Relaxed structures: Ni4AgAuSn2

Biaxial strain was applied to Ni4AgAuSn2 in the (001) plane. Positive strain is tensile. The atoms and the rest of the lattice relaxed, so that the only stress is the imposed one.

Ni4AgAuSn2 (P4/mmm), relaxed in PBE (VASP):
{"group": "P4/mmm", "cell": {"a": 4.375, "c": 6.218}, "sites": [["Ag", "1d", 0.5, 0.5, 0.5], ["Au", "1a", 0, 0, 0], ["Ni", "4i", 0, 0.5, 0.2488], ["Sn", "1b", 0, 0, 0.5], ["Sn", "1c", 0.5, 0.5, 0]]}

Ni4AgAuSn2 (P4/mmm), -1.5% biaxial strain in the (001) plane, relaxed in PBE (VASP):
{"group": "P4/mmm", "cell": {"a": 4.309, "c": 6.397}, "sites": [["Ag", "1d", 0.5, 0.5, 0.5], ["Au", "1a", 0, 0, 0], ["Ni", "4i", 0, 0.5, 0.249], ["Sn", "1b", 0, 0, 0.5], ["Sn", "1c", 0.5, 0.5, 0]]}

Ni4AgAuSn2 (P4/mmm), -0.75% biaxial strain in the (001) plane, relaxed in PBE (VASP):
{"group": "P4/mmm", "cell": {"a": 4.342, "c": 6.304}, "sites": [["Ag", "1d", 0.5, 0.5, 0.5], ["Au", "1a", 0, 0, 0], ["Ni", "4i", 0, 0.5, 0.2489], ["Sn", "1b", 0, 0, 0.5], ["Sn", "1c", 0.5, 0.5, 0]]}

Ni4AgAuSn2 (P4/mmm), +0.75% biaxial strain in the (001) plane, relaxed in PBE (VASP):
{"group": "P4/mmm", "cell": {"a": 4.407, "c": 6.134}, "sites": [["Ag", "1d", 0.5, 0.5, 0.5], ["Au", "1a", 0, 0, 0], ["Ni", "4i", 0, 0.5, 0.2487], ["Sn", "1b", 0, 0, 0.5], ["Sn", "1c", 0.5, 0.5, 0]]}

Ni4AgAuSn2 (P4/mmm), +1.5% biaxial strain in the (001) plane, relaxed in PBE (VASP):
{"group": "P4/mmm", "cell": {"a": 4.44, "c": 6.058}, "sites": [["Ag", "1d", 0.5, 0.5, 0.5], ["Au", "1a", 0, 0, 0], ["Ni", "4i", 0, 0.5, 0.2486], ["Sn", "1b", 0, 0, 0.5], ["Sn", "1c", 0.5, 0.5, 0]]}

Ni4AgAuSn2 (P4/mmm), +1.5% biaxial strain in the (001) plane, other dimensions held, relaxed in PBE (VASP):
{"group": "P4/mmm", "cell": {"a": 4.44, "c": 6.218}, "sites": [["Ag", "1d", 0.5, 0.5, 0.5], ["Au", "1a", 0, 0, 0], ["Ni", "4i", 0, 0.5, 0.2479], ["Sn", "1b", 0, 0, 0.5], ["Sn", "1c", 0.5, 0.5, 0]]}
